Relaxed structures: Be2SiGeAs4

In Be2SiGeAs4, one Si atom in 5 was replaced by Al, Ga or Sb. All runs used one cell of 40 atoms, in which the atoms and the lattice relaxed.

Al substituting for Si in Be2SiGeAs4 (I-4), 1 in 5, relaxed in PBE (VASP):
{"group": "I-4", "cell": {"a": 12.112, "c": 10.857}, "sites": [["Al", "2b", 0, 0, 0.5], ["As", "8g", 0.0384, 0.1471, 0.877], ["As", "8g", 0.0481, 0.6623, 0.6233], ["As", "8g", 0.0516, 0.638, 0.1212], ["As", "8g", 0.0635, 0.1561, 0.3744], ["As", "8g", 0.2396, 0.7449, 0.879], ["Be", "2a", 0, 0, 0], ["Be", "2c", 0, 0.5, 0.25], ["Be", "8g", 0.0985, 0.3007, 0.4981], ["Be", "8g", 0.1026, 0.7999, 0.7518], ["Ge", "2d", 0, 0.5, 0.75], ["Ge", "8g", 0.0979, 0.7993, 0.2499], ["Si", "8g", 0.1011, 0.2994, 0.9996]]}

Ga substituting for Si in Be2SiGeAs4 (I-4), 1 in 5, relaxed in PBE (VASP):
{"group": "I-4", "cell": {"a": 12.11, "c": 10.857}, "sites": [["As", "8g", 0.0384, 0.1471, 0.877], ["As", "8g", 0.0481, 0.6624, 0.6233], ["As", "8g", 0.0517, 0.638, 0.1212], ["As", "8g", 0.0638, 0.1563, 0.3742], ["As", "8g", 0.2398, 0.745, 0.8789], ["Be", "2a", 0, 0, 0], ["Be", "2c", 0, 0.5, 0.25], ["Be", "8g", 0.0985, 0.3006, 0.4984], ["Be", "8g", 0.1023, 0.7999, 0.7519], ["Ga", "2b", 0, 0, 0.5], ["Ge", "2d", 0, 0.5, 0.75], ["Ge", "8g", 0.0979, 0.7993, 0.2499], ["Si", "8g", 0.101, 0.2994, 0.9995]]}

Sb substituting for Si in Be2SiGeAs4 (I-4), 1 in 5, spin-polarized, relaxed in PBE (VASP):
{"group": "I-4", "cell": {"a": 12.167, "c": 10.926}, "sites": [["As", "8g", 0.0382, 0.1475, 0.8786], ["As", "8g", 0.049, 0.6624, 0.6241], ["As", "8g", 0.0505, 0.6365, 0.1199], ["As", "8g", 0.068, 0.1688, 0.3632], ["As", "8g", 0.2398, 0.7447, 0.8807], ["Be", "2a", 0, 0, 0], ["Be", "2c", 0, 0.5, 0.25], ["Be", "8g", 0.0974, 0.3036, 0.5006], ["Be", "8g", 0.1016, 0.7968, 0.7555], ["Ge", "2d", 0, 0.5, 0.75], ["Ge", "8g", 0.1011, 0.7976, 0.2459], ["Sb", "2b", 0, 0, 0.5], ["Si", "8g", 0.1015, 0.2995, 0.9991]]}
